Relaxed structures: FeCo2Ni3

Films of FeCo2Ni3 with (100) faces were cut to different thicknesses. Each has the bulk's composition, and bare surfaces. Indices refer to the conventional cell of the ordered crystal (C2/m). The in-plane lattice was held at the bulk's, and all atoms relaxed.

FeCo2Ni3 (C2/m), spin-polarized, relaxed in PBEsol (VASP):
{"group": "C2/m", "cell": {"a": 4.246, "b": 7.358, "c": 4.276, "beta": 109.34}, "sites": [["Co", "4h", 0, 0.334, 0.5], ["Fe", "2c", 0, 0, 0.5], ["Ni", "2b", 0, 0.5, 0], ["Ni", "4g", 0, 0.168, 0]]}

The (100) surface of FeCo2Ni3 (C2/m), 4.0 Å film, spin-polarized, relaxed in PBEsol (VASP):
12
Lattice="4.2757 0 0 0 7.3583 0 0 0 15.0033" pbc="T T F"
Ni 0.686 2.434 6.53
Fe 2.824 3.679 6.473
Ni 0.686 4.925 6.53
Ni 0.681 0 6.56
Co 2.828 1.203 6.577
Co 2.828 6.155 6.577
Co 3.557 2.476 8.427
Ni 1.428 3.679 8.443
Co 3.557 4.882 8.427
Fe 3.561 0 8.531
Ni 1.423 1.246 8.474
Ni 1.423 6.113 8.474

The (100) surface of FeCo2Ni3 (C2/m), 6.0 Å film, spin-polarized, relaxed in PBEsol (VASP):
18
Lattice="4.2757 0 0 0 7.3583 0 0 0 17.0066" pbc="T T F"
Ni 0.69 0 6.523
Ni 0.679 2.443 6.541
Fe 2.814 3.679 6.468
Ni 0.679 4.915 6.541
Co 2.822 1.218 6.553
Co 2.822 6.141 6.553
Fe 3.544 0 8.503
Ni 1.406 1.235 8.503
Co 3.544 2.469 8.503
Ni 1.406 3.679 8.503
Co 3.544 4.889 8.503
Ni 1.406 6.123 8.503
Ni 2.122 0 10.483
Co 4.266 1.218 10.453
Ni 2.133 2.443 10.466
Fe 4.274 3.679 10.539
Ni 2.133 4.915 10.466
Co 4.266 6.141 10.453

The (100) surface of FeCo2Ni3 (C2/m), 8.0 Å film, spin-polarized, relaxed in PBEsol (VASP):
24
Lattice="4.2757 0 0 0 7.3583 0 0 0 19.0098" pbc="T T F"
Ni 0.692 0 6.53
Co 2.824 1.214 6.548
Ni 0.686 2.439 6.539
Fe 2.823 3.679 6.466
Ni 0.686 4.919 6.539
Co 2.824 6.144 6.548
Fe 3.551 0 8.485
Ni 1.412 1.236 8.506
Co 3.554 2.461 8.483
Ni 1.426 3.679 8.488
Co 3.554 4.898 8.483
Ni 1.412 6.122 8.506
Ni 2.089 0 10.522
Co 4.237 1.219 10.527
Ni 2.103 2.443 10.504
Fe 4.24 3.679 10.525
Ni 2.103 4.915 10.504
Co 4.237 6.14 10.527
Fe 0.692 0 12.544
Ni 2.829 1.24 12.471
Co 0.691 2.465 12.462
Ni 2.823 3.679 12.48
Co 0.691 4.893 12.462
Ni 2.829 6.119 12.471
